Relaxed structures: Ga4Al3As7

In Ga4Al3As7, one Ga atom in 12 (site 3 of 4) was replaced by Hg or Pb. All runs used one cell of 42 atoms, in which the atoms and the lattice relaxed.

Ga4Al3As7 (Cm), relaxed in PBEsol (GPAW):
{"group": "Cm", "cell": {"a": 6.967, "b": 4.022, "c": 23.097, "beta": 95.78}, "sites": [["Al", "2a", 0.1429, 0, 0.4286], ["Al", "2a", 0.3571, 0.5, 0.5712], ["Al", "2a", 0.4285, 0, 0.2857], ["As", "2a", 0.0357, 0, 0.1072], ["As", "2a", 0.1071, 0.5, 0.8214], ["As", "2a", 0.1786, 0, 0.5357], ["As", "2a", 0.2501, 0.5, 0.2504], ["As", "2a", 0.3214, 0, 0.9643], ["As", "2a", 0.3927, 0.5, 0.6783], ["As", "2a", 0.4643, 0, 0.3929], ["Ga", "2a", 0.0714, 0.5, 0.7143], ["Ga", "2a", 0.2143, 0.5, 0.143], ["Ga", "2a", 0.2857, 0, 0.8571], ["Ga", "2a", 0.5, 0.5, 0]]}

Hg substituting for Ga (site 3 of 4) in Ga4Al3As7 (Cm), 1 in 12, relaxed in PBEsol (GPAW):
42
Lattice="6.0491 -3.4924 0.0021 6.0485 3.4915 0.001 -2.0105 1.1607 23.0549" pbc="T T T"
As 4.033 -2.316 0.788
As 2.006 1.158 0.787
As 6.059 1.158 0.789
Ga 4.033 -2.328 3.262
Ga 2.016 1.164 3.261
Ga 6.049 1.164 3.264
As 4.031 2.328 4.014
As 2.016 -1.164 4.107
As 6.049 -1.165 4.108
Ga 2.018 -1.164 6.585
Ga 6.05 -1.166 6.586
Hg 4.034 2.327 6.603
As 4.034 -0.108 7.471
As 0.094 0.053 7.47
As 7.973 0.052 7.471
Al 0.027 0.011 9.918
Al 4.036 -0.029 9.919
Al 8.046 0.01 9.92
As 10.085 1.141 10.741
As 2.037 1.172 10.739
As 6.035 1.171 10.739
Al 2.026 1.166 13.197
Al 6.046 1.165 13.198
Al 10.085 1.153 13.199
As 2.02 -1.166 14.007
As 6.052 -1.167 14.008
As 4.036 2.325 14.027
Al 2.021 -1.165 16.471
Al 6.052 -1.168 16.472
Al 4.038 2.324 16.486
As 0.007 -0.002 17.283
As 4.037 -0.005 17.284
As 8.068 -0.002 17.277
Ga 8.069 -0.003 19.745
Ga 0.006 -0.002 19.753
Ga 4.038 -0.005 19.754
As 2.022 1.165 20.565
As 6.056 1.159 20.566
As 10.083 1.157 20.567
Ga 2.022 1.168 23.032
Ga 6.061 1.156 23.034
Ga 10.08 1.156 23.035

Pb substituting for Ga (site 3 of 4) in Ga4Al3As7 (Cm), 1 in 12, spin-polarized, relaxed in PBEsol (GPAW):
42
Lattice="6.0759 -3.5079 -0.0023 6.075 3.5063 -0.0011 -2.0318 1.173 23.1456" pbc="T T T"
As 4.05 -2.323 0.764
As 2.011 1.161 0.765
As 6.089 1.16 0.764
Ga 4.05 -2.303 3.227
Ga 1.994 1.151 3.229
Ga 6.107 1.15 3.227
As 4.051 2.337 3.882
As 2.026 -1.169 4.101
As 6.076 -1.17 4.1
Ga 6.074 -1.168 6.575
Pb 4.049 2.338 6.619
Ga 8.098 2.337 6.575
As 4.048 -0.228 7.549
As 0.196 0.116 7.55
As 7.903 0.113 7.548
Al 0.024 0.019 10.006
Al 4.045 -0.031 10.005
Al 8.067 0.018 10.004
As 10.121 1.146 10.805
As 2.041 1.184 10.807
As 6.05 1.183 10.806
Al 2.032 1.177 13.28
Al 6.063 1.176 13.279
Al 10.122 1.158 13.278
As 2.023 -1.167 14.073
As 6.072 -1.169 14.072
As 4.048 2.338 14.104
Al 2.019 -1.163 16.545
Al 6.067 -1.167 16.544
Al 4.045 2.34 16.567
As 8.09 0.005 17.339
As -0.003 0.006 17.354
As 4.044 -0.001 17.353
Ga -0.002 0.004 19.829
Ga 4.046 0 19.828
Ga 8.094 0.003 19.81
As 2.023 1.177 20.633
As 6.076 1.168 20.632
As 10.117 1.165 20.631
Ga 2.018 1.182 23.097
Ga 6.076 1.168 23.096
Ga 10.11 1.167 23.095
